Relaxed structures: VCoSi

Biaxial strain was applied to VCoSi in the (100) plane. Positive strain is tensile. The atoms and the rest of the lattice relaxed, so that the only stress is the imposed one.

VCoSi (Pnma), -1% biaxial strain in the (100) plane, relaxed in PBE (GPAW):
{"group": "Pnma", "cell": {"a": 6.021, "b": 3.527, "c": 6.771}, "sites": [["Co", "4c", 0.1414, 0.25, 0.5611], ["Si", "4c", 0.2327, 0.75, 0.3756], ["V", "4c", 0.0242, 0.25, 0.1766]]}

VCoSi (Pnma), -2% biaxial strain in the (100) plane, relaxed in PBE (GPAW):
{"group": "Pnma", "cell": {"a": 6.075, "b": 3.491, "c": 6.703}, "sites": [["Co", "4c", 0.1399, 0.25, 0.5614], ["Si", "4c", 0.2321, 0.75, 0.3752], ["V", "4c", 0.0234, 0.25, 0.1752]]}

VCoSi (Pnma), -3% biaxial strain in the (100) plane, relaxed in PBE (GPAW):
{"group": "Pnma", "cell": {"a": 6.132, "b": 3.456, "c": 6.635}, "sites": [["Co", "4c", 0.1383, 0.25, 0.5616], ["Si", "4c", 0.2316, 0.75, 0.3748], ["V", "4c", 0.0225, 0.25, 0.1739]]}

VCoSi (Pnma), -3% biaxial strain in the (100) plane, other dimensions held, relaxed in PBE (GPAW):
{"group": "Pnma", "cell": {"a": 5.97, "b": 3.456, "c": 6.635}, "sites": [["Co", "4c", 0.1407, 0.25, 0.5612], ["Si", "4c", 0.2328, 0.75, 0.3749], ["V", "4c", 0.0238, 0.25, 0.1754]]}
